Tetragonal HfVMoGa4 from first principles

This crystal was modelled from ZrV2Ga4 (I4/mmm) by replacing 50% of the V by Mo in an ordered pattern, then replacing Zr by Hf.

We optimised the atoms and lattice with plane-wave r2SCAN in our DFT code, keeping the symmetry. For comparison we relaxed it with the hybrid HSE06 (our DFT code), LDA+SOC (our DFT code) and the machine-learned potential PET-OMAD-S.

Computing times, on virtual CPUs of a shared Intel Xeon server
Method | k-points | One run
r2SCAN (our DFT code) | 10×10×10 | 3.5 min on 1 CPU
r2SCAN (VASP) | 10×10×10 | not given
LDA+SOC (our DFT code) | 10×10×10 | 2.6 min on 4 CPUs
MS0 (VASP) | 10×10×10 | not given
r2SCAN+SOC (our DFT code) | 10×10×10 | 3.5 min on 6 CPUs
HSE06 (our DFT code) | 8×8×8 | 2.3 min on 12 CPUs
PET-OMAD-S | n/a | under 1 s on 1 CPU
One run is the wall time to compute the 7-atom cell from scratch, at fixed geometry with those k-points, plus any analysis of its bands, orbitals and charges, which differs between methods.

HSE06 tends to make a metal's bands too wide and its moments too large, so a GGA is often nearer to measurement. The density of states is a broadened average over interpolated bands, and can be 20% or more from the value at the Fermi level itself.

Formation energy (eV/atom): r2SCAN gives −0.355, HSE06 gives −0.370, LDA+SOC gives −0.362, PET-OMAD-S gives −0.352
Volume per atom (Å³): r2SCAN gives 15.51, HSE06 gives 15.53, LDA+SOC gives 14.86, PET-OMAD-S gives 15.26
Bulk modulus (GPa): PET-OMAD-S gives 144
Density of states at E_F (states/eV per atom): r2SCAN gives 0.51, HSE06 gives 0.40, LDA+SOC gives 0.53

It has no band gap in r2SCAN, and the states at the Fermi level are mainly V d and Mo d. It has none in HSE06 either.

At 0 K, PET-OMAD-S finds no imaginary vibration in a supercell of 56 atoms.

{"space_group": "I-4m2 (No. 119)", "abc_angstrom": [6.445, 6.445, 5.226], "angles": [90, 90, 90], "sites": [["Mo", "2d", 0.5, 0, 0.25], ["V", "2c", 0, 0.5, 0.25], ["Ga", "8g", 0.304, 0.304, 0], ["Hf", "2a", 0, 0, 0]]}